Relaxed structures: GeBiSb3Te7

In GeBiSb3Te7, every Bi atom was replaced by Sc or In. Each began in the structure of GeBiSb3Te7, and the atoms and the lattice relaxed within its symmetry.

GeInSb3Te7 (P3m1), held on the lattice of GeBiSb3Te7, relaxed in rev-vdW-DF2 (VASP):
{"group": "P3m1", "cell": {"a": 4.325, "c": 23.747}, "sites": [["Ge", "1a", 0, 0, 0.4996], ["In", "1b", "1/3", "2/3", 0.0844], ["Sb", "1b", "1/3", "2/3", 0.3433], ["Sb", "1c", "2/3", "1/3", 0.6561], ["Sb", "1c", "2/3", "1/3", 0.9184], ["Te", "1a", 0, 0, 0.0022], ["Te", "1a", 0, 0, 0.2715], ["Te", "1a", 0, 0, 0.7288], ["Te", "1b", "1/3", "2/3", 0.5719], ["Te", "1b", "1/3", "2/3", 0.8462], ["Te", "1c", "2/3", "1/3", 0.1483], ["Te", "1c", "2/3", "1/3", 0.4294]]}
